Computed properties of CuAlC2O6 (R-3)

The starting structure is that of FeCO3 (R-3c), with Fe replaced by equal parts of Cu and Al in one ordered arrangement.

The geometry is from PBEsol (420 eV cutoff) under symmetry constraints. Single-point runs followed with the hybrid HSE03. Values from the machine-learned potential MACE-MPA-0 follow a separate relaxation.

Computing times, on virtual CPUs of a shared Intel Xeon (Granite Rapids) server
Method | k-points | One run
PBEsol | 6×6×6 | 29 s on 1 CPU
r2SCAN | 6×6×6 | 21 s on 1 CPU
HSE03 | 4×4×4 | 91 s on 2 CPUs
MACE-MPA-0 | n/a | under 1 s on 1 CPU
One run is the wall time to compute the 10-atom cell from scratch, at fixed geometry with those k-points, plus any analysis of its bands, orbitals and charges, which differs between methods.

A machine-learned potential finds that this structure, once disturbed, distorts and gains at least 14 meV per atom. The formation energy's elemental references include diamond-cubic C.

The crystal is trigonal (R-3). Its primitive cell in extended XYZ format, in Å:
10
Lattice="2.287 -1.3204 -4.9659 -2.287 -1.3204 -4.9659 0 2.6408 -4.9659" pbc="T T T"
C 0 0 -11.014
C 0 0 -3.884
O -1.76 0.143 -6.07
O 1.004 1.453 -6.07
O -0.756 1.596 -8.828
O 0.756 -1.596 -6.07
O 1.76 -0.143 -8.828
O -1.004 -1.453 -8.828
Al 0 0 0
Cu 0 0 -7.449

At 0 K, PBEsol finds no imaginary vibration at the zone centre, though MACE-MPA-0 finds almost no stiffness against one strain.

Property | Method and value
Band gap (eV) | PBEsol gives 1.40, HSE03 gives 3.15
Formation energy (eV/atom) | PBEsol gives −1.612, MACE-MPA-0 gives −1.669
Volume per atom (Å³) | PBEsol gives 9.00, MACE-MPA-0 gives 9.74
Bulk modulus (GPa) | PBEsol gives 110
Harmonic-mean electron mass (m_e) | PBEsol gives 1.224
Shear modulus (GPa) | PBEsol gives 25

In PBEsol the gap is nearly direct; the valence edge is mainly Cu d; the conduction edge is mainly C p and O p.